Trigonal In3SnGe2Sb3 from first principles

In3SnGe2Sb3 was built from InSnSb (P3m1) by replacing 66.7% of the Sn by Ge in an ordered pattern.

Our DFT code relaxed the cell in r2SCAN, with our DFT code's soft PAW datasets, plane waves to 500 eV, Gaussian smearing of 0.1 eV. A copy was also relaxed with the hybrid HSE06 (our DFT code), PBEsol (our DFT code) and the machine-learned potential SevenNet-l3i5.

Computing times, on virtual CPUs of a shared AMD EPYC server
Method | k-points | One run
r2SCAN (our DFT code) | 5×5×5 | 76 s on 1 CPU
PBEsol (our DFT code) | 5×5×5 | 46 s on 1 CPU
revTPSS (VASP) | 5×5×5 | not given
HSE06 (our DFT code) | 5×5×5 | 73 s on 6 CPUs
SevenNet-l3i5 | n/a | under 1 s on 1 CPU
One run is the wall time to compute the 9-atom cell from scratch, at fixed geometry with those k-points, plus any analysis of its bands, orbitals and charges, which differs between methods.

HSE06 tends to make a metal's bands too wide and its moments too large, so a GGA is often nearer to measurement. The density of states is a broadened average over interpolated bands, and can be 20% or more from the value at the Fermi level itself. The k-mesh alone can make changes of about 3% in the density of states, so its trend here is hardly resolved.

data_In3SnGe2Sb3
_symmetry_space_group_name_H-M 'R3'
_symmetry_Int_Tables_number 146
_cell_length_a 7.208
_cell_length_b 7.208
_cell_length_c 16.286
_cell_angle_alpha 90
_cell_angle_beta 90
_cell_angle_gamma 120
loop_
_atom_site_label
_atom_site_fract_x
_atom_site_fract_y
_atom_site_fract_z
In1 0.3319 0.3153 0.3267
Sn1 0 0 0.5494
Ge1 0 0 0.8769
Ge2 0 0 0.2094
Sb1 0.3343 0.0139 0.1192

At 0 K, r2SCAN finds no imaginary vibration at the zone centre. In r2SCAN it is unstable against its elements.

Property | r2SCAN | HSE06 | PBEsol | SevenNet-l3i5
Formation energy (eV/atom) | 0.050 | 0.068 | 0.034 | 0.053
Volume per atom (Å³) | 27.14 | 27.26 | 26.21 | 28.46
Bulk modulus (GPa) | n/a | 36 | 45 | 33
Density of states within 0.4 eV of E_F (states/eV per atom) | 0.35 | 0.32 | 0.38 | n/a
Shear modulus (GPa) | n/a | n/a | 19 | 11
Debye temperature from elasticity (K) | n/a | n/a | 189 | 147

It has no band gap in r2SCAN. It has none in HSE06 either.